Orthorhombic Cs2ThBr2Cl3I from first principles

This crystal was derived from Cs2ThBr5I (I4mm) by replacing 60% of the Br by Cl in an ordered pattern.

Our DFT code relaxed the cell in r2SCAN, with our DFT code's soft PAW datasets, plane waves to 500 eV, Gaussian smearing of 0.02 eV. That geometry also served for the hybrid HSE06 (VASP). A copy was also relaxed with PBEsol (our DFT code).

Computing times, on virtual CPUs of a shared AMD EPYC server
Method | k-points | One run
r2SCAN (our DFT code) | 4×4×4 | 76 s on 1 CPU
PBEsol (our DFT code) | 4×4×4 | 49 s on 1 CPU
r2SCAN+D3(BJ) (our DFT code) | 4×4×4 | 62 s on 1 CPU
HISS (our DFT code) | 2×2×2 | 96 s on 1 CPU
HSE06 (VASP) | 2×2×2 | not given
One run is the wall time to compute the 9-atom cell from scratch, at fixed geometry with those k-points, plus any analysis of its bands, orbitals and charges, which differs between methods.

A machine-learned potential finds that this structure, once disturbed, distorts and gains at least 8 meV per atom. Spin-orbit coupling is left out of the properties listed below, though the crystal holds I and Th. The formation energy's elemental references include the Br2 molecule and the I2 molecule.

The crystal is orthorhombic (Fmm2). Its primitive cell in extended XYZ format, in Å:
9
Lattice="-3.9215 5.698 -3.9215 3.9215 5.698 3.9215 4.0505 -5.698 -4.0505" pbc="T T T"
Cl 0 0.144 0
Cl -1.885 2.893 -1.885
Cl 1.885 2.893 1.885
Br 2.015 2.896 -2.015
Br 2.036 -2.802 -2.036
I 0 5.916 0
Cs 3.986 5.675 -0.065
Cs 0.065 5.675 -3.986
Th 0 2.817 0

Method | Band gap (eV) | Formation energy (eV/atom) | Volume per atom (Å³) | Harmonic-mean electron mass (m_e)
r2SCAN | 4.09 | −2.280 | 40.22 | n/a
HSE06 | 4.78 | n/a | n/a | n/a
PBEsol | 3.67 | −2.031 | 38.29 | 2.084

In r2SCAN the gap is direct; the valence edge is mainly I p and Br p. In VASP, PBEsol gives a harmonic-mean electron mass of 1.352 m_e (while in our DFT code it gives 2.084 m_e). The machine-learned potential MACE-MPA-0 disagrees on the volume per atom, giving 43.52 Å³.

At 0 K, r2SCAN finds it unstable, with imaginary vibration at the zone centre (down to 25i cm⁻¹).